Monoclinic CsRbLi2Sn2S4 from first principles

CsRbLi2Sn2S4 was modelled from KLiSnS2 (C2/m) by replacing 50% of the K by Cs in an ordered pattern, then replacing K by Rb.

The geometry is from PBEsol (our DFT code, 420 eV cutoff) under symmetry constraints. Values from the hybrid HSE06 (our DFT code) follow a separate relaxation.

Computing times, on virtual CPUs of a shared AMD EPYC server
Method | k-points | One run
PBEsol (our DFT code) | 6×6×3 | 51 s on 1 CPU
r2SCAN (our DFT code) | 6×6×3 | 54 s on 1 CPU
PBE0 (our DFT code) | 4×4×2 | 70 s on 2 CPUs
HSE06 (our DFT code) | 4×4×2 | 67 s on 2 CPUs
HSE06 (VASP) | 4×4×2 | not given
One run is the wall time to compute the 10-atom cell from scratch, at fixed geometry with those k-points, plus any analysis of its bands, orbitals and charges, which differs between methods. Semilocal runs correct the energies, forces and stresses of PBE0 (our DFT code), HSE06 (our DFT code) and HSE06 (VASP) for a coarse k-mesh, and a single run's time leaves them out.

The formation energy's elemental references include the S8 molecule. The HSE06 k-mesh is coarse, which can put its gap about 0.05 eV off.

The crystal is monoclinic (Cm). Its primitive cell in JSON:
{"lattice_angstrom": [[0.0, -3.9816, 0.0], [-7.5492, 1.9908, 0.8705], [2.2106, 0.0, -9.2999]], "species": ["Li", "Li", "S", "S", "S", "S", "Cs", "Rb", "Sn", "Sn"], "fractional": [[0.7913, 0.5826, 0.0933], [0.1948, 0.3896, 0.904], [0.837, 0.6741, 0.3675], [0.1697, 0.3393, 0.635], [0.6232, 0.2464, 0.9529], [0.3592, 0.7185, 0.042], [0.881, 0.762, 0.769], [0.1411, 0.2822, 0.2488], [0.568, 0.136, 0.6672], [0.4346, 0.8693, 0.3204]]}

Method | Band gap (eV) | Formation energy (eV/atom) | Volume per atom (Å³) | Bulk modulus (GPa)
PBEsol | 1.21 | −0.987 | 27.19 | 17
HSE06 | 2.08 | −1.033 | 29.55 | n/a

In PBEsol the gap is indirect; the valence edge is mainly S p. PBE0 typically makes a semiconductor's gap 0.5 eV too wide. The hybrid PBE0 in our DFT code disagrees on the band gap, giving 2.75 eV. TM in the program VASP has no result, as its relaxation didn't settle in 14 steps.

At 0 K, PBEsol finds a vibration that is very soft or unstable, though r2SCAN in our DFT code finds no imaginary vibration at the zone centre.